Tetragonal HfWS8 from first principles

This crystal was derived from HfWTe8 (P422; itself made from NbTe4 by substitution) by replacing Te by S.

We optimised the atoms and lattice with plane-wave PBE in GPAW, keeping the symmetry. For comparison we relaxed it with the machine-learned potential MACE-MPA-0 and RPBE (VASP).

Computing times, on virtual CPUs of a shared server
Method | k-points | One run
PBE (GPAW) | 5×5×5 | 59 s on 2 CPUs
RPBE (VASP) | 5×5×5 | not given
revTPSS (VASP) | 5×5×5 | not given
MACE-MPA-0 | n/a | under 1 s on 1 CPU
One run is the wall time to compute the 10-atom cell from scratch, at fixed geometry with those k-points, plus any analysis of its bands, orbitals and charges, which differs between methods.

The density of states is a broadened average over interpolated bands, and can be 20% or more from the value at the Fermi level itself. The formation energy's elemental references include the S8 molecule.

Property | Method and value
Formation energy (eV/atom) | PBE gives −0.510, MACE-MPA-0 gives −0.522, RPBE gives −0.363
Volume per atom (Å³) | PBE gives 19.31, MACE-MPA-0 gives 19.57, RPBE gives 19.84
Bulk modulus (GPa) | MACE-MPA-0 gives 52
Density of states at E_F (states/eV per atom) | PBE gives 0.30, RPBE gives 0.31
Highest phonon at Γ (cm⁻¹) | MACE-MPA-0 gives 300

It has no band gap in PBE, and the states at the Fermi level are mainly W d and S p.

At 0 K, local-orbital PBE in the program SIESTA finds no imaginary vibration at the zone centre.

{"space_group": "P422 (No. 89)", "abc_angstrom": [5.547, 5.547, 6.276], "angles": [90, 90, 90], "sites": [["S", "8p", 0.1255, 0.3466, 0.2357], ["Hf", "1b", 0, 0, 0.5], ["W", "1a", 0, 0, 0]]}